Relaxed structures: TiSiN2O

Hydrostatic pressure was applied to TiSiN2O. The atoms and the lattice relaxed at each pressure.

TiSiN2O (Cc), relaxed in MS2 (VASP):
{"group": "Cc", "cell": {"a": 9.544, "b": 5.813, "c": 5.079, "beta": 90.23}, "sites": [["N", "4a", 0.2269, 0.1316, 0.8646], ["N", "4a", 0.282, 0.3976, 0.409], ["O", "4a", 0.4902, 0.2995, 0.7729], ["Si", "4a", 0.3238, 0.3559, 0.7353], ["Ti", "4a", 0.1772, 0.1622, 0.2254]]}

TiSiN2O (Cc), relaxed in vdW-DF-C09 (SIESTA):
{"group": "Cc", "cell": {"a": 9.573, "b": 5.758, "c": 5.064, "beta": 90.45}, "sites": [["N", "4a", 0.2182, 0.1327, 0.8605], ["N", "4a", 0.2899, 0.3917, 0.4007], ["O", "4a", 0.4909, 0.2751, 0.7884], ["Si", "4a", 0.3267, 0.3501, 0.7338], ["Ti", "4a", 0.1742, 0.1661, 0.2239]]}

TiSiN2O (Cc), at 4 GPa, relaxed in r2SCAN (VASP):
{"group": "Cc", "cell": {"a": 9.454, "b": 5.683, "c": 5.0, "beta": 90.61}, "sites": [["N", "4a", 0.216, 0.1353, 0.857], ["N", "4a", 0.293, 0.3939, 0.402], ["O", "4a", 0.4896, 0.2678, 0.7894], ["Si", "4a", 0.3272, 0.3487, 0.7342], ["Ti", "4a", 0.1742, 0.1687, 0.2246]]}

TiSiN2O (Cc), at 4 GPa, relaxed in PBEsol (VASP):
{"group": "Cc", "cell": {"a": 9.458, "b": 5.685, "c": 4.997, "beta": 90.48}, "sites": [["N", "4a", 0.2158, 0.1345, 0.8581], ["N", "4a", 0.2926, 0.3922, 0.4004], ["O", "4a", 0.4903, 0.268, 0.7899], ["Si", "4a", 0.3272, 0.3487, 0.7341], ["Ti", "4a", 0.174, 0.1678, 0.2248]]}

TiSiN2O (Cc), at 4 GPa, relaxed in MS2 (VASP):
{"group": "Cc", "cell": {"a": 9.452, "b": 5.699, "c": 4.992, "beta": 90.64}, "sites": [["N", "4a", 0.2165, 0.1362, 0.8568], ["N", "4a", 0.2925, 0.3934, 0.4015], ["O", "4a", 0.4899, 0.2709, 0.7896], ["Si", "4a", 0.327, 0.3498, 0.7344], ["Ti", "4a", 0.1742, 0.1675, 0.2249]]}

TiSiN2O (Cc), at 4 GPa, relaxed in vdW-DF-C09 (SIESTA):
{"group": "Cc", "cell": {"a": 9.389, "b": 5.54, "c": 4.909, "beta": 90.69}, "sites": [["N", "4a", 0.2, 0.1439, 0.8479], ["N", "4a", 0.309, 0.3821, 0.387], ["O", "4a", 0.4897, 0.2252, 0.8124], ["Si", "4a", 0.3326, 0.3387, 0.733], ["Ti", "4a", 0.1686, 0.1761, 0.227]]}

TiSiN2O (Cc), at 8 GPa, relaxed in r2SCAN (VASP):
{"group": "Cc", "cell": {"a": 9.31, "b": 5.515, "c": 4.885, "beta": 90.79}, "sites": [["N", "4a", 0.2024, 0.1434, 0.8474], ["N", "4a", 0.3073, 0.3869, 0.3921], ["O", "4a", 0.4887, 0.2299, 0.8075], ["Si", "4a", 0.3317, 0.34, 0.7335], ["Ti", "4a", 0.1699, 0.1763, 0.2267]]}

TiSiN2O (Cc), at 8 GPa, relaxed in PBEsol (VASP):
{"group": "Cc", "cell": {"a": 9.296, "b": 5.503, "c": 4.835, "beta": 90.56}, "sites": [["N", "4a", 0.1993, 0.1458, 0.8463], ["N", "4a", 0.3103, 0.3826, 0.3859], ["O", "4a", 0.489, 0.2239, 0.8125], ["Si", "4a", 0.3326, 0.3387, 0.7331], ["Ti", "4a", 0.1688, 0.1759, 0.2295]]}

TiSiN2O (Cc), at 8 GPa, relaxed in MS2 (VASP):
{"group": "Cc", "cell": {"a": 9.306, "b": 5.519, "c": 4.853, "beta": 90.56}, "sites": [["N", "4a", 0.2011, 0.1457, 0.8463], ["N", "4a", 0.3089, 0.3852, 0.3893], ["O", "4a", 0.4885, 0.2288, 0.8093], ["Si", "4a", 0.332, 0.3401, 0.7334], ["Ti", "4a", 0.1695, 0.1758, 0.2291]]}

TiSiN2O (Cc), at 8 GPa, relaxed in vdW-DF-C09 (SIESTA):
{"group": "Cc", "cell": {"a": 9.275, "b": 5.346, "c": 4.708, "beta": 90.49}, "sites": [["N", "4a", 0.1763, 0.1284, 0.1286], ["N", "4a", 0.3125, 0.3439, 0.6633], ["O", "4a", 0.0123, 0.3097, 0.6709], ["Si", "4a", 0.1625, 0.1707, 0.7665], ["Ti", "4a", 0.3363, 0.3156, 0.2634]]}
